Monoclinic Pd4Cu3Sn2 from first principles

The starting structure is a calculated one from the Alexandria database (agm005633571).

We optimised the atoms and lattice with plane-wave r2SCAN in our DFT code, keeping the symmetry. For comparison we relaxed it with PBEsol (our DFT code) and the machine-learned potential SevenNet-l3i5.

Computing times, on virtual CPUs of a shared Intel Xeon server
Method | k-points | One run
r2SCAN (our DFT code) | 9×9×4 | 2.4 min on 1 CPU
r2SCAN (VASP) | 9×9×4 | not given
PBEsol (our DFT code) | 9×9×4 | 2 min on 1 CPU
r2SCAN+SOC (our DFT code) | 9×9×4 | 1.9 min on 4 CPUs
mTASK (VASP) | 9×9×4 | not given
HSE06 (our DFT code) | 9×9×4 | 92 s on 8 CPUs
SevenNet-l3i5 | n/a | under 1 s on 1 CPU
One run is the wall time to compute the 9-atom cell from scratch, at fixed geometry with those k-points, plus any analysis of its bands, orbitals and charges, which differs between methods.

The density of states is a broadened average over interpolated bands, and can be 20% or more from the value at the Fermi level itself.

{"space_group": "C2/m (No. 12)", "abc_angstrom": [8.286, 4.064, 8.214], "angles": [90, 102.88, 90], "sites": [["Cu", "2a", 0, 0, 0], ["Cu", "4i", 0.3444, 0, 0.4523], ["Pd", "4i", 0.0124, 0, 0.3325], ["Pd", "4i", 0.3367, 0, 0.1088], ["Sn", "4i", 0.6783, 0, 0.2296]]}

Property | Method and value
Formation energy (eV/atom) | r2SCAN gives −0.324, PBEsol gives −0.354, SevenNet-l3i5 gives −0.345
Volume per atom (Å³) | r2SCAN gives 14.98, PBEsol gives 14.71, SevenNet-l3i5 gives 15.42
Bulk modulus (GPa) | PBEsol gives 165, SevenNet-l3i5 gives 130
Density of states at E_F (states/eV per atom) | r2SCAN gives 0.28, PBEsol gives 0.29
Shear modulus (GPa) | PBEsol gives 49, SevenNet-l3i5 gives 28
Debye temperature from elasticity (K) | PBEsol gives 293, SevenNet-l3i5 gives 226
Highest phonon at Γ (cm⁻¹) | PBEsol gives 204, SevenNet-l3i5 gives 183

It has no band gap in r2SCAN. It has none in HSE06 either.

At 0 K, PBEsol finds no imaginary vibration at the zone centre.